Relaxed structures: TiRu

In TiRu, a fraction x of the Ti atoms was replaced by Si. Every composition used one cell of 8 atoms with 4 of these sites, and the atoms and the lattice relaxed.

TiSiRu2 (P4/mmm), relaxed in PBEsol (Quantum ESPRESSO):
{"group": "P4/mmm", "cell": {"a": 4.161, "c": 3.02}, "sites": [["Ru", "2e", 0, 0.5, 0.5], ["Si", "1a", 0, 0, 0], ["Ti", "1c", 0.5, 0.5, 0]]}

TiSiRu2 (P4/mmm), relaxed in PBE (GPAW):
{"group": "P4/mmm", "cell": {"a": 4.205, "c": 3.056}, "sites": [["Ru", "2e", 0, 0.5, 0.5], ["Si", "1a", 0, 0, 0], ["Ti", "1c", 0.5, 0.5, 0]]}
